Monoclinic Nb4TaVC2N4 from first principles

Nb4TaVC2N4 was derived from Nb2VCN2 (Amm2; itself made from NbN by substitution) by replacing 50% of the V by Ta in an ordered pattern.

VASP relaxed the cell in r2SCAN, with PBE PAW potentials (C, N, V_sv, Nb_sv, Ta_pv), a 520 eV cutoff, Gaussian smearing of 0.1 eV. A copy was also relaxed with the machine-learned potential MACE-MPA-0.

Computing times, on virtual CPUs of a shared Intel Xeon server
Method | k-points | One run
r2SCAN (VASP) | 9×9×5 | not given
r2SCAN (GPAW) | 9×9×5 | 16 min on 8 CPUs
revTPSS (VASP) | 9×9×5 | not given
MACE-MPA-0 | n/a | under 1 s on 1 CPU
One run is the wall time to compute the 12-atom cell from scratch, at fixed geometry with those k-points, plus any analysis of its bands, orbitals and charges, which differs between methods.

The formation energy's elemental references include diamond-cubic C. The density of states is a broadened average over interpolated bands, and can be 20% or more from the value at the Fermi level itself.

The crystal is monoclinic (Cm). Its primitive cell in extended XYZ format, in Å:
12
Lattice="2.8333 2.9538 0 -2.8333 2.9538 0 0 -1.477 7.6735" pbc="T T T"
C 0 0 6.791
C 0 2.954 6.791
N -0.004 0 1.725
N 0.004 2.954 1.725
N 0.013 4.431 4.276
N -0.013 1.477 4.276
Ta 1.417 1.477 5.977
V -1.417 1.477 5.967
Nb 1.417 1.476 0.832
Nb -1.417 1.478 0.832
Nb 1.417 2.968 3.424
Nb -1.417 2.94 3.425

Property | Method and value
Formation energy (eV/atom) | r2SCAN gives −0.997, MACE-MPA-0 gives −0.738
Volume per atom (Å³) | r2SCAN gives 10.70, MACE-MPA-0 gives 10.83
Bulk modulus (GPa) | MACE-MPA-0 gives 337
Density of states within 0.4 eV of E_F (states/eV per atom) | r2SCAN gives 0.47

It has no band gap in r2SCAN, and the states at the Fermi level are mainly Nb d and V d.

At 0 K, MACE-MPA-0 finds no imaginary vibration in a supercell of 48 atoms.